Relaxed structures: Ga4Al2PSb5

In Ga4Al2PSb5, every Al atom was replaced by B or In. Each began in the structure of Ga4Al2PSb5, and the atoms and the lattice relaxed within its symmetry.

Ga4Al2PSb5 (P3m1), relaxed in SG4 (VASP):
{"group": "P3m1", "cell": {"a": 4.253, "c": 20.834}, "sites": [["Al", "1a", 0, 0, 0.4983], ["Al", "1c", "2/3", "1/3", 0.3253], ["Ga", "1a", 0, 0, 0.0113], ["Ga", "1b", "1/3", "2/3", 0.1537], ["Ga", "1b", "1/3", "2/3", 0.67], ["Ga", "1c", "2/3", "1/3", 0.8403], ["P", "1b", "1/3", "2/3", 0.0409], ["Sb", "1a", 0, 0, 0.3708], ["Sb", "1a", 0, 0, 0.8839], ["Sb", "1b", "1/3", "2/3", 0.5435], ["Sb", "1c", "2/3", "1/3", 0.1981], ["Sb", "1c", "2/3", "1/3", 0.7139]]}

Ga4Al2PSb5 (P3m1), relaxed in SCAN (VASP):
{"group": "P3m1", "cell": {"a": 4.266, "c": 20.909}, "sites": [["Al", "1a", 0, 0, 0.4988], ["Al", "1c", "2/3", "1/3", 0.3256], ["Ga", "1a", 0, 0, 0.0102], ["Ga", "1b", "1/3", "2/3", 0.1535], ["Ga", "1b", "1/3", "2/3", 0.6708], ["Ga", "1c", "2/3", "1/3", 0.8398], ["P", "1b", "1/3", "2/3", 0.041], ["Sb", "1a", 0, 0, 0.371], ["Sb", "1a", 0, 0, 0.8832], ["Sb", "1b", "1/3", "2/3", 0.5439], ["Sb", "1c", "2/3", "1/3", 0.1982], ["Sb", "1c", "2/3", "1/3", 0.7139]]}

Ga4B2PSb5 (P3m1), relaxed in PBEsol (our DFT code):
{"group": "P3m1", "cell": {"a": 4.027, "c": 19.952}, "sites": [["B", "1a", 0, 0, 0.4845], ["B", "1c", "2/3", "1/3", 0.3372], ["Ga", "1a", 0, 0, 0.0186], ["Ga", "1b", "1/3", "2/3", 0.1711], ["Ga", "1b", "1/3", "2/3", 0.6499], ["Ga", "1c", "2/3", "1/3", 0.8335], ["P", "1b", "1/3", "2/3", 0.0539], ["Sb", "1a", 0, 0, 0.3709], ["Sb", "1a", 0, 0, 0.8861], ["Sb", "1b", "1/3", "2/3", 0.5183], ["Sb", "1c", "2/3", "1/3", 0.2234], ["Sb", "1c", "2/3", "1/3", 0.7026]]}

Ga4B2PSb5 (P3m1), relaxed in HSE06 (our DFT code):
{"group": "P3m1", "cell": {"a": 4.034, "c": 20.062}, "sites": [["B", "1a", 0, 0, 0.4845], ["B", "1c", "2/3", "1/3", 0.3363], ["Ga", "1a", 0, 0, 0.0171], ["Ga", "1b", "1/3", "2/3", 0.1715], ["Ga", "1b", "1/3", "2/3", 0.6512], ["Ga", "1c", "2/3", "1/3", 0.8337], ["P", "1b", "1/3", "2/3", 0.0541], ["Sb", "1a", 0, 0, 0.3713], ["Sb", "1a", 0, 0, 0.8852], ["Sb", "1b", "1/3", "2/3", 0.5195], ["Sb", "1c", "2/3", "1/3", 0.2227], ["Sb", "1c", "2/3", "1/3", 0.7027]]}

Ga4B2PSb5 (P3m1), relaxed in r2SCAN0 (our DFT code):
{"group": "P3m1", "cell": {"a": 4.016, "c": 19.956}, "sites": [["B", "1a", 0, 0, 0.4848], ["B", "1c", "2/3", "1/3", 0.3362], ["Ga", "1a", 0, 0, 0.017], ["Ga", "1b", "1/3", "2/3", 0.1711], ["Ga", "1b", "1/3", "2/3", 0.6516], ["Ga", "1c", "2/3", "1/3", 0.8338], ["P", "1b", "1/3", "2/3", 0.0537], ["Sb", "1a", 0, 0, 0.3713], ["Sb", "1a", 0, 0, 0.8852], ["Sb", "1b", "1/3", "2/3", 0.5201], ["Sb", "1c", "2/3", "1/3", 0.2222], ["Sb", "1c", "2/3", "1/3", 0.703]]}

Ga4B2PSb5 (P3m1), relaxed in LDA (CP2K):
{"group": "P3m1", "cell": {"a": 4.0, "c": 19.782}, "sites": [["B", "1a", 0, 0, 0.4848], ["B", "1c", "2/3", "1/3", 0.3369], ["Ga", "1a", 0, 0, 0.0183], ["Ga", "1b", "1/3", "2/3", 0.1711], ["Ga", "1b", "1/3", "2/3", 0.6504], ["Ga", "1c", "2/3", "1/3", 0.8337], ["P", "1b", "1/3", "2/3", 0.0536], ["Sb", "1a", 0, 0, 0.371], ["Sb", "1a", 0, 0, 0.8858], ["Sb", "1b", "1/3", "2/3", 0.5189], ["Sb", "1c", "2/3", "1/3", 0.2229], ["Sb", "1c", "2/3", "1/3", 0.7026]]}

Ga4In2PSb5 (P3m1), relaxed in r2SCAN (our DFT code):
{"group": "P3m1", "cell": {"a": 4.362, "c": 21.451}, "sites": [["Ga", "1a", 0, 0, 0.0072], ["Ga", "1b", "1/3", "2/3", 0.1469], ["Ga", "1b", "1/3", "2/3", 0.6781], ["Ga", "1c", "2/3", "1/3", 0.8426], ["In", "1a", 0, 0, 0.5026], ["In", "1c", "2/3", "1/3", 0.3193], ["P", "1b", "1/3", "2/3", 0.0367], ["Sb", "1a", 0, 0, 0.3719], ["Sb", "1a", 0, 0, 0.883], ["Sb", "1b", "1/3", "2/3", 0.5548], ["Sb", "1c", "2/3", "1/3", 0.1882], ["Sb", "1c", "2/3", "1/3", 0.7187]]}

Ga4In2PSb5 (P3m1), relaxed in PBEsol (our DFT code):
{"group": "P3m1", "cell": {"a": 4.344, "c": 21.362}, "sites": [["Ga", "1a", 0, 0, 0.0075], ["Ga", "1b", "1/3", "2/3", 0.1468], ["Ga", "1b", "1/3", "2/3", 0.6785], ["Ga", "1c", "2/3", "1/3", 0.8431], ["In", "1a", 0, 0, 0.5023], ["In", "1c", "2/3", "1/3", 0.3187], ["P", "1b", "1/3", "2/3", 0.0363], ["Sb", "1a", 0, 0, 0.3717], ["Sb", "1a", 0, 0, 0.8832], ["Sb", "1b", "1/3", "2/3", 0.5549], ["Sb", "1c", "2/3", "1/3", 0.1878], ["Sb", "1c", "2/3", "1/3", 0.7191]]}

Ga4In2PSb5 (P3m1), relaxed in SG4 (VASP):
{"group": "P3m1", "cell": {"a": 4.334, "c": 21.338}, "sites": [["Ga", "1a", 0, 0, 0.0078], ["Ga", "1b", "1/3", "2/3", 0.1462], ["Ga", "1b", "1/3", "2/3", 0.6788], ["Ga", "1c", "2/3", "1/3", 0.8433], ["In", "1a", 0, 0, 0.5023], ["In", "1c", "2/3", "1/3", 0.3183], ["P", "1b", "1/3", "2/3", 0.0359], ["Sb", "1a", 0, 0, 0.3717], ["Sb", "1a", 0, 0, 0.8835], ["Sb", "1b", "1/3", "2/3", 0.5553], ["Sb", "1c", "2/3", "1/3", 0.1874], ["Sb", "1c", "2/3", "1/3", 0.7194]]}

Ga4In2PSb5 (P3m1), relaxed in SCAN (VASP):
{"group": "P3m1", "cell": {"a": 4.347, "c": 21.373}, "sites": [["Ga", "1a", 0, 0, 0.0066], ["Ga", "1b", "1/3", "2/3", 0.1471], ["Ga", "1b", "1/3", "2/3", 0.6785], ["Ga", "1c", "2/3", "1/3", 0.8435], ["In", "1a", 0, 0, 0.5021], ["In", "1c", "2/3", "1/3", 0.319], ["P", "1b", "1/3", "2/3", 0.0364], ["Sb", "1a", 0, 0, 0.3716], ["Sb", "1a", 0, 0, 0.8829], ["Sb", "1b", "1/3", "2/3", 0.5546], ["Sb", "1c", "2/3", "1/3", 0.1883], ["Sb", "1c", "2/3", "1/3", 0.7193]]}

Ga4In2PSb5 (P3m1), relaxed in LDA (CP2K):
{"group": "P3m1", "cell": {"a": 4.308, "c": 21.175}, "sites": [["Ga", "1a", 0, 0, 0.0073], ["Ga", "1b", "1/3", "2/3", 0.1471], ["Ga", "1b", "1/3", "2/3", 0.6783], ["Ga", "1c", "2/3", "1/3", 0.8429], ["In", "1a", 0, 0, 0.5024], ["In", "1c", "2/3", "1/3", 0.319], ["P", "1b", "1/3", "2/3", 0.0363], ["Sb", "1a", 0, 0, 0.3717], ["Sb", "1a", 0, 0, 0.8831], ["Sb", "1b", "1/3", "2/3", 0.5547], ["Sb", "1c", "2/3", "1/3", 0.1881], ["Sb", "1c", "2/3", "1/3", 0.7189]]}
